Crystal record: In4AuSb5 (Imm2)

This crystal was modelled from In4GaSb5 (Imm2; itself made from GaAl4Sb5 by substitution) by replacing Ga by Au.

Method
Our DFT code relaxed the cell in r2SCAN, with our DFT code's soft PAW datasets, plane waves to 500 eV, Gaussian smearing of 0.1 eV. A copy was also relaxed with the hybrid HSE06 (our DFT code), PBEsol (our DFT code) and the machine-learned potential PET-OMAD-S.

Computing times, on virtual CPUs of a shared AMD EPYC server
Method | k-points | One run
r2SCAN (our DFT code) | 6×6×6 | 3 min on 1 CPU
PBEsol (our DFT code) | 6×6×6 | 1.8 min on 1 CPU
SCAN+rVV10 (VASP) | 6×6×6 | not given
r2SCAN+SOC (our DFT code) | 6×6×6 | 1.8 min on 6 CPUs
HSE12s (our DFT code) | 6×6×6 | 94 s on 16 CPUs
HSE06 (our DFT code) | 6×6×6 | 74 s on 16 CPUs
PET-OMAD-S | n/a | under 1 s on 1 CPU
One run is the wall time to compute the 10-atom cell from scratch, at fixed geometry with those k-points, plus any analysis of its bands, orbitals and charges, which differs between methods.

HSE06 tends to make a metal's bands too wide and its moments too large, so a GGA is often nearer to measurement. The density of states is a broadened average over interpolated bands, and can be 20% or more from the value at the Fermi level itself.

Structure
The crystal is orthorhombic (Imm2). Its primitive cell in fractional coordinates:
a, b, c = 4.618, 6.379, 12.179 Å; α, β, γ = 74.82°, 100.93°, 90°
Au 0 0.9882 0
In 0.4037 0.5961 0.8075
In 0.8024 0.2014 0.6048
In 0.1976 0.8061 0.3952
In 0.5963 0.4035 0.1925
Sb 0.5 0.7813 0
Sb 0.9065 0.3338 0.813
Sb 0.3008 0.9456 0.6017
Sb 0.6992 0.5473 0.3983
Sb 0.0935 0.1468 0.187

Properties
Property | r2SCAN | HSE06 | PBEsol | PET-OMAD-S
Formation energy (eV/atom) | −0.121 | −0.089 | 0.009 | 0.018
Volume per atom (Å³) | 33.95 | 33.83 | 33.36 | 33.33
Bulk modulus (GPa) | n/a | n/a | n/a | 44
Density of states at E_F (states/eV per atom) | 0.46 | 0.35 | 0.47 | n/a
Highest phonon at Γ (cm⁻¹) | 171 | n/a | 170 | 173

It has no band gap in r2SCAN. It has none in HSE12s or HSE06 either.

Stability
At 0 K, r2SCAN finds no imaginary vibration at the zone centre.